Relaxed structures: Ag2GeTe3

Films of Ag2GeTe3 with (010) faces were cut to different thicknesses. Each has the bulk's composition, and bare surfaces. Indices refer to the conventional cell of the ordered crystal (Cmc21). The in-plane lattice was held at the bulk's, and all atoms relaxed.

Ag2GeTe3 (Cmc21), relaxed in r2SCAN+D3(BJ)-ATM:
{"group": "Cmc2_1", "cell": {"a": 13.26, "b": 7.68, "c": 7.285}, "sites": [["Ag", "8b", 0.1621, 0.1603, 0.4991], ["Ge", "4a", 0, 0.3377, 0.0237], ["Te", "4a", 0, 0.3393, 0.6518], ["Te", "8b", 0.1618, 0.1808, 0.1212]]}

The (010) surface of Ag2GeTe3 (Cmc21), 3.8 Å film, relaxed in HSE06:
12
Lattice="13.3729 0 0 0 7.3056 0 0 0 14.3184" pbc="T T F"
Te 2.133 6.281 6.115
Te 11.24 6.281 6.115
Te 6.686 5.975 6.381
Ge 0 0.095 6.815
Ag 4.43 0.122 7.088
Ag 8.943 0.122 7.088
Ag 2.256 3.775 7.23
Ag 11.117 3.775 7.23
Ge 6.686 3.748 7.503
Te 0 2.322 7.938
Te 4.554 2.628 8.203
Te 8.819 2.628 8.203

The (010) surface of Ag2GeTe3 (Cmc21), 3.8 Å film, relaxed in PBEsol:
12
Lattice="13.1802 0 0 0 7.2429 0 0 0 14.3184" pbc="T T F"
Te 2.144 6.196 6.142
Te 11.036 6.196 6.142
Te 6.59 5.978 6.403
Ge 0 0.097 6.82
Ag 4.364 0.124 7.081
Ag 8.816 0.124 7.081
Ag 2.226 3.745 7.237
Ag 10.954 3.745 7.237
Ge 6.59 3.719 7.498
Te 0 2.357 7.915
Te 4.446 2.574 8.177
Te 8.734 2.574 8.177

The (010) surface of Ag2GeTe3 (Cmc21), 3.8 Å film, relaxed in r2SCAN:
12
Lattice="13.3334 0 0 0 7.3197 0 0 0 14.3184" pbc="T T F"
Te 2.142 6.284 6.131
Te 11.191 6.284 6.131
Te 6.667 6.007 6.412
Ge 0 0.095 6.812
Ag 4.413 0.122 7.1
Ag 8.92 0.122 7.1
Ag 2.254 3.781 7.219
Ag 11.08 3.781 7.219
Ge 6.667 3.755 7.507
Te 0 2.347 7.906
Te 4.524 2.624 8.187
Te 8.809 2.624 8.187

The (010) surface of Ag2GeTe3 (Cmc21), 3.8 Å film, relaxed in r2SCAN+D3(BJ)-ATM:
12
Lattice="13.261 0 0 0 7.2843 0 0 0 14.3184" pbc="T T F"
Te 2.14 6.254 6.101
Te 11.121 6.254 6.101
Te 6.63 5.969 6.402
Ge 0 0.092 6.793
Ag 4.391 0.126 7.108
Ag 8.87 0.126 7.108
Ag 2.24 3.768 7.21
Ag 11.021 3.768 7.21
Ge 6.63 3.734 7.526
Te 0 2.327 7.917
Te 4.49 2.612 8.218
Te 8.771 2.612 8.218

The (010) surface of Ag2GeTe3 (Cmc21), 7.6 Å film, relaxed in HSE06:
24
Lattice="13.3729 0 0 0 7.3056 0 0 0 18.1284" pbc="T T F"
Te 2.119 6.678 6.518
Te 11.254 6.678 6.518
Te 6.686 6.149 6.658
Ge 6.686 3.743 7.188
Te 4.567 2.37 7.268
Te 8.805 2.37 7.268
Ag 2.453 4.095 7.295
Ag 10.92 4.095 7.295
Te 0 2.719 7.827
Ge 0 7.261 7.827
Ag 4.35 6.755 8.178
Ag 9.023 6.755 8.178
Ag 4.35 3.102 9.95
Ag 9.023 3.102 9.95
Ge 0 3.609 10.302
Te 0 6.372 10.302
Ag 2.453 0.442 10.834
Ag 10.92 0.442 10.834
Ge 6.686 0.09 10.941
Te 4.567 6.023 10.861
Te 8.805 6.023 10.861
Te 6.686 2.496 11.47
Te 2.119 3.026 11.611
Te 11.254 3.026 11.611

The (010) surface of Ag2GeTe3 (Cmc21), 7.6 Å film, relaxed in PBEsol:
24
Lattice="13.1802 0 0 0 7.2429 0 0 0 18.1284" pbc="T T F"
Te 2.116 6.577 6.603
Te 11.065 6.577 6.603
Te 6.59 6.103 6.905
Te 4.447 2.253 7.233
Te 8.733 2.253 7.233
Ge 6.59 3.646 7.333
Ag 2.499 4.095 7.57
Ag 10.682 4.095 7.57
Te 0 2.781 7.751
Ge 0 0.033 7.901
Ag 4.249 6.751 8.303
Ag 8.931 6.751 8.303
Ag 4.249 3.13 9.826
Ag 8.931 3.13 9.826
Ge 0 3.655 10.228
Te 0 6.403 10.377
Ag 2.499 0.473 10.559
Ag 10.682 0.473 10.559
Ge 6.59 0.025 10.795
Te 4.447 5.874 10.896
Te 8.733 5.874 10.896
Te 6.59 2.481 11.223
Te 2.116 2.955 11.525
Te 11.065 2.955 11.525

The (010) surface of Ag2GeTe3 (Cmc21), 7.6 Å film, relaxed in r2SCAN:
24
Lattice="13.3334 0 0 0 7.3197 0 0 0 18.1284" pbc="T T F"
Te 2.107 6.656 6.552
Te 11.226 6.656 6.552
Te 6.667 6.168 6.805
Te 4.548 2.334 7.214
Te 8.785 2.334 7.214
Ge 6.667 3.731 7.199
Ag 2.526 4.14 7.498
Ag 10.807 4.14 7.498
Te 0 2.764 7.784
Ge 0 7.316 7.868
Ag 4.27 6.772 8.26
Ag 9.063 6.772 8.26
Ag 4.27 3.113 9.868
Ag 9.063 3.113 9.868
Ge 0 3.656 10.261
Te 0 6.424 10.344
Ag 2.526 0.48 10.63
Ag 10.807 0.48 10.63
Ge 6.667 0.071 10.929
Te 4.548 5.994 10.915
Te 8.785 5.994 10.915
Te 6.667 2.508 11.324
Te 2.107 2.996 11.576
Te 11.226 2.996 11.576

The (010) surface of Ag2GeTe3 (Cmc21), 7.6 Å film, relaxed in r2SCAN+D3(BJ)-ATM:
24
Lattice="13.261 0 0 0 7.2843 0 0 0 18.1284" pbc="T T F"
Te 2.101 6.631 6.559
Te 11.16 6.631 6.559
Te 6.63 6.144 6.83
Te 4.517 2.307 7.197
Te 8.744 2.307 7.197
Ge 6.63 3.705 7.208
Ag 2.522 4.13 7.533
Ag 10.739 4.13 7.533
Te 0 2.763 7.783
Ge 0 0.007 7.874
Ag 4.243 6.729 8.287
Ag 9.018 6.729 8.287
Ag 4.243 3.086 9.842
Ag 9.018 3.086 9.842
Ge 0 3.649 10.254
Te 0 6.405 10.345
Ag 2.522 0.487 10.596
Ag 10.739 0.487 10.596
Ge 6.63 0.063 10.921
Te 4.517 5.949 10.931
Te 8.744 5.949 10.931
Te 6.63 2.502 11.299
Te 2.101 2.989 11.57
Te 11.16 2.989 11.57

The (010) surface of Ag2GeTe3 (Cmc21), 11.4 Å film, relaxed in HSE06:
36
Lattice="13.3729 0 0 0 7.3056 0 0 0 21.9383" pbc="T T F"
Te 6.686 6.13 6.154
Te 2.086 6.623 6.41
Te 11.286 6.623 6.41
Ge 6.686 3.86 7.121
Ag 2.353 4.049 7.185
Ag 11.02 4.049 7.185
Te 4.592 2.54 7.549
Te 8.781 2.54 7.549
Ag 4.529 6.956 7.735
Ag 8.844 6.956 7.735
Te 0 2.605 7.849
Ge 0 7.143 7.786
Ag 4.484 3.56 10.181
Ag 8.889 3.56 10.181
Ge 0 3.45 10.34
Te 0 6.161 10.279
Te 4.527 6.349 10.444
Te 8.846 6.349 10.444
Te 2.16 2.696 11.495
Te 11.213 2.696 11.495
Ge 6.686 7.103 11.599
Te 6.686 2.509 11.659
Ag 2.202 7.213 11.757
Ag 11.171 7.213 11.757
Te 6.686 6.257 14.089
Ag 2.158 3.303 14.203
Ag 11.215 3.303 14.203
Ge 6.686 3.49 14.152
Te 2.094 6.193 14.389
Te 11.279 6.193 14.389
Ge 0 0.207 14.817
Ag 4.334 0.396 14.753
Ag 9.039 0.396 14.753
Te 4.6 2.971 15.529
Te 8.773 2.971 15.529
Te 0 2.477 15.784

The (010) surface of Ag2GeTe3 (Cmc21), 11.4 Å film, relaxed in PBEsol:
36
Lattice="13.1802 0 0 0 7.2429 0 0 0 21.9383" pbc="T T F"
Te 6.59 6.115 6.384
Te 2.043 6.56 6.566
Te 11.137 6.56 6.566
Ge 6.59 3.808 7.327
Te 4.482 2.401 7.48
Te 8.698 2.401 7.48
Ag 2.407 4.091 7.518
Ag 10.774 4.091 7.518
Te 0 2.706 7.857
Ag 4.413 6.836 7.875
Ag 8.768 6.836 7.875
Ge 0 7.187 7.991
Ag 4.389 3.522 9.999
Ag 8.791 3.522 9.999
Ge 0 3.459 10.376
Te 0 6.17 10.484
Te 4.387 6.236 10.507
Te 8.793 6.236 10.507
Te 2.203 2.615 11.431
Te 10.977 2.615 11.431
Te 6.59 2.548 11.455
Ge 6.59 7.08 11.562
Ag 2.201 7.144 11.939
Ag 10.979 7.144 11.939
Ge 6.59 3.566 13.947
Ag 2.178 3.215 14.064
Ag 11.003 3.215 14.064
Te 6.59 6.327 14.081
Ag 4.183 0.469 14.42
Ag 8.997 0.469 14.42
Te 2.108 6.022 14.459
Te 11.072 6.022 14.459
Ge 0 0.186 14.612
Te 4.547 2.938 15.373
Te 8.634 2.938 15.373
Te 0 2.494 15.555

The (010) surface of Ag2GeTe3 (Cmc21), 11.4 Å film, relaxed in r2SCAN:
36
Lattice="13.3334 0 0 0 7.3197 0 0 0 21.9383" pbc="T T F"
Te 6.667 6.151 6.253
Te 2.067 6.634 6.463
Te 11.266 6.634 6.463
Ge 6.667 3.853 7.179
Ag 2.419 4.118 7.367
Ag 10.915 4.118 7.367
Te 4.573 2.479 7.49
Te 8.76 2.479 7.49
Te 0 2.677 7.829
Ag 4.471 6.902 7.801
Ag 8.863 6.902 7.801
Ge 0 7.217 7.865
Ag 4.45 3.572 10.068
Ag 8.883 3.572 10.068
Ge 0 3.484 10.337
Te 0 6.207 10.363
Te 4.487 6.339 10.49
Te 8.847 6.339 10.49
Te 2.18 2.679 11.448
Te 11.153 2.679 11.448
Te 6.667 2.547 11.576
Ge 6.667 7.144 11.601
Ag 2.216 7.232 11.87
Ag 11.117 7.232 11.87
Ag 2.196 3.242 14.137
Ag 11.137 3.242 14.137
Ge 6.667 3.557 14.073
Te 6.667 6.336 14.109
Te 2.094 6.139 14.449
Te 11.24 6.139 14.449
Ag 4.248 0.458 14.571
Ag 9.085 0.458 14.571
Ge 0 0.193 14.76
Te 4.599 2.975 15.475
Te 8.734 2.975 15.475
Te 0 2.491 15.686

The (010) surface of Ag2GeTe3 (Cmc21), 11.4 Å film, relaxed in r2SCAN+D3(BJ)-ATM:
36
Lattice="13.261 0 0 0 7.2843 0 0 0 21.9383" pbc="T T F"
Te 6.63 6.121 6.277
Te 2.058 6.616 6.486
Te 11.203 6.616 6.486
Ge 6.63 3.825 7.203
Ag 2.426 4.118 7.425
Ag 10.835 4.118 7.425
Te 4.544 2.44 7.48
Te 8.717 2.44 7.48
Te 0 2.684 7.831
Ag 4.447 6.846 7.844
Ag 8.814 6.846 7.844
Ge 0 7.202 7.893
Ag 4.431 3.553 10.039
Ag 8.83 3.553 10.039
Ge 0 3.477 10.333
Te 0 6.186 10.382
Te 4.453 6.301 10.517
Te 8.808 6.301 10.517
Te 2.177 2.658 11.422
Te 11.084 2.658 11.422
Te 6.63 2.544 11.556
Ge 6.63 7.119 11.606
Ag 2.2 7.195 11.9
Ag 11.061 7.195 11.9
Ge 6.63 3.56 14.045
Ag 2.184 3.204 14.094
Ag 11.077 3.204 14.094
Te 6.63 6.326 14.108
Ag 4.205 0.476 14.514
Ag 9.056 0.476 14.514
Te 2.087 6.082 14.458
Te 11.174 6.082 14.458
Ge 0 0.182 14.735
Te 4.573 2.974 15.452
Te 8.688 2.974 15.452
Te 0 2.479 15.661
